Relaxed structures: CoPdSi2

A uniaxial stress strained CoPdSi2 along [100]. Positive strain is tensile. The atoms and the rest of the lattice relaxed, so that the only stress is the imposed one.

CoPdSi2 (P21), relaxed in LDA (SIESTA):
{"group": "P2_1", "cell": {"a": 4.557, "b": 4.579, "c": 4.573, "beta": 91.91}, "sites": [["Co", "2a", 0.1535, 0.1563, 0.8992], ["Pd", "2a", 0.3513, 0.8544, 0.4042], ["Si", "2a", 0.1388, 0.3414, 0.3859], ["Si", "2a", 0.3315, 0.6479, 0.9198]]}

CoPdSi2 (P21), -2.4% uniaxial strain along [100], relaxed in PBEsol (GPAW):
{"group": "P2_1", "cell": {"a": 4.49, "b": 4.652, "c": 4.671, "beta": 91.63}, "sites": [["Co", "2a", 0.1522, 0.6575, 0.9003], ["Pd", "2a", 0.353, 0.3524, 0.4049], ["Si", "2a", 0.1391, 0.84, 0.3807], ["Si", "2a", 0.3351, 0.1501, 0.9206]]}

CoPdSi2 (P21), -2.4% uniaxial strain along [100], relaxed in r2SCAN (VASP):
{"group": "P2_1", "cell": {"a": 4.488, "b": 4.646, "c": 4.679, "beta": 91.69}, "sites": [["Co", "2a", 0.1526, 0.6579, 0.9018], ["Pd", "2a", 0.353, 0.3523, 0.4052], ["Si", "2a", 0.1376, 0.8404, 0.3776], ["Si", "2a", 0.335, 0.1494, 0.9212]]}

CoPdSi2 (P21), -2.4% uniaxial strain along [100], relaxed in LDA (SIESTA):
{"group": "P2_1", "cell": {"a": 4.447, "b": 4.609, "c": 4.631, "beta": 91.68}, "sites": [["Co", "2a", 0.1525, 0.6577, 0.9009], ["Pd", "2a", 0.3526, 0.352, 0.4051], ["Si", "2a", 0.1392, 0.8399, 0.3805], ["Si", "2a", 0.3349, 0.1503, 0.9209]]}

CoPdSi2 (P21), -1.2% uniaxial strain along [100], relaxed in PBEsol (GPAW):
{"group": "P2_1", "cell": {"a": 4.545, "b": 4.638, "c": 4.639, "beta": 91.75}, "sites": [["Co", "2a", 0.153, 0.6567, 0.8993], ["Pd", "2a", 0.3522, 0.3536, 0.4044], ["Si", "2a", 0.139, 0.8407, 0.3835], ["Si", "2a", 0.3333, 0.1489, 0.92]]}

CoPdSi2 (P21), -1.2% uniaxial strain along [100], relaxed in r2SCAN (VASP):
{"group": "P2_1", "cell": {"a": 4.544, "b": 4.635, "c": 4.643, "beta": 91.85}, "sites": [["Co", "2a", 0.1533, 0.6571, 0.9004], ["Pd", "2a", 0.3523, 0.3538, 0.4043], ["Si", "2a", 0.1372, 0.8411, 0.3811], ["Si", "2a", 0.3328, 0.1479, 0.9205]]}

CoPdSi2 (P21), -1.2% uniaxial strain along [100], relaxed in LDA (SIESTA):
{"group": "P2_1", "cell": {"a": 4.502, "b": 4.595, "c": 4.6, "beta": 91.81}, "sites": [["Co", "2a", 0.1532, 0.657, 0.9], ["Pd", "2a", 0.3518, 0.3533, 0.4047], ["Si", "2a", 0.139, 0.8406, 0.3834], ["Si", "2a", 0.3332, 0.1491, 0.9204]]}

CoPdSi2 (P21), +1.2% uniaxial strain along [100], relaxed in PBEsol (GPAW):
{"group": "P2_1", "cell": {"a": 4.59, "b": 4.602, "c": 4.656, "beta": 91.86}, "sites": [["Co", "2a", 0.1023, 0.345, 0.8468], ["Pd", "2a", 0.4028, 0.1442, 0.3514], ["Si", "2a", 0.0818, 0.8531, 0.6703], ["Si", "2a", 0.3882, 0.6578, 0.1386]]}

CoPdSi2 (P21), +1.2% uniaxial strain along [100], relaxed in r2SCAN (VASP):
{"group": "P2_1", "cell": {"a": 4.588, "b": 4.602, "c": 4.654, "beta": 91.99}, "sites": [["Co", "2a", 0.102, 0.3445, 0.8468], ["Pd", "2a", 0.4019, 0.1436, 0.3517], ["Si", "2a", 0.0818, 0.8544, 0.6717], ["Si", "2a", 0.3868, 0.6575, 0.1364]]}

CoPdSi2 (P21), +1.2% uniaxial strain along [100], relaxed in LDA (SIESTA):
{"group": "P2_1", "cell": {"a": 4.55, "b": 4.561, "c": 4.611, "beta": 91.96}, "sites": [["Co", "2a", 0.1017, 0.3446, 0.8466], ["Pd", "2a", 0.4034, 0.1445, 0.351], ["Si", "2a", 0.0811, 0.853, 0.6702], ["Si", "2a", 0.3882, 0.6579, 0.1386]]}

CoPdSi2 (P21), +2.4% uniaxial strain along [100], relaxed in PBEsol (GPAW):
{"group": "P2_1", "cell": {"a": 4.569, "b": 4.583, "c": 4.711, "beta": 91.8}, "sites": [["Co", "2a", 0.1033, 0.3461, 0.8478], ["Pd", "2a", 0.4013, 0.1429, 0.3517], ["Si", "2a", 0.0832, 0.854, 0.6727], ["Si", "2a", 0.3903, 0.6571, 0.1384]]}

CoPdSi2 (P21), +2.4% uniaxial strain along [100], relaxed in r2SCAN (VASP):
{"group": "P2_1", "cell": {"a": 4.565, "b": 4.584, "c": 4.709, "beta": 91.89}, "sites": [["Co", "2a", 0.1034, 0.3458, 0.8483], ["Pd", "2a", 0.3997, 0.1421, 0.3524], ["Si", "2a", 0.0838, 0.8553, 0.6751], ["Si", "2a", 0.3895, 0.6568, 0.1361]]}

CoPdSi2 (P21), +2.4% uniaxial strain along [100], relaxed in LDA (SIESTA):
{"group": "P2_1", "cell": {"a": 4.53, "b": 4.542, "c": 4.666, "beta": 91.95}, "sites": [["Co", "2a", 0.1025, 0.3457, 0.8474], ["Pd", "2a", 0.4022, 0.1432, 0.3512], ["Si", "2a", 0.0823, 0.854, 0.6723], ["Si", "2a", 0.3903, 0.6571, 0.1384]]}

CoPdSi2 (P21), +2.4% uniaxial strain along [100], other dimensions held, relaxed in PBEsol (GPAW):
{"group": "P2_1", "cell": {"a": 4.613, "b": 4.621, "c": 4.711, "beta": 91.87}, "sites": [["Co", "2a", 0.1037, 0.3462, 0.8486], ["Pd", "2a", 0.401, 0.1427, 0.3523], ["Si", "2a", 0.0824, 0.8532, 0.6723], ["Si", "2a", 0.3897, 0.6579, 0.1385]]}

CoPdSi2 (P21), +2.4% uniaxial strain along [100], other dimensions held, relaxed in r2SCAN (VASP):
{"group": "P2_1", "cell": {"a": 4.614, "b": 4.619, "c": 4.709, "beta": 91.99}, "sites": [["Co", "2a", 0.1037, 0.3461, 0.8492], ["Pd", "2a", 0.3992, 0.1417, 0.3531], ["Si", "2a", 0.0828, 0.8545, 0.6746], ["Si", "2a", 0.3889, 0.6576, 0.1361]]}

CoPdSi2 (P21), +2.4% uniaxial strain along [100], other dimensions held, relaxed in LDA (SIESTA):
{"group": "P2_1", "cell": {"a": 4.573, "b": 4.579, "c": 4.666, "beta": 91.95}, "sites": [["Co", "2a", 0.1029, 0.3459, 0.8483], ["Pd", "2a", 0.4017, 0.143, 0.3519], ["Si", "2a", 0.0816, 0.8531, 0.6722], ["Si", "2a", 0.3897, 0.658, 0.1385]]}
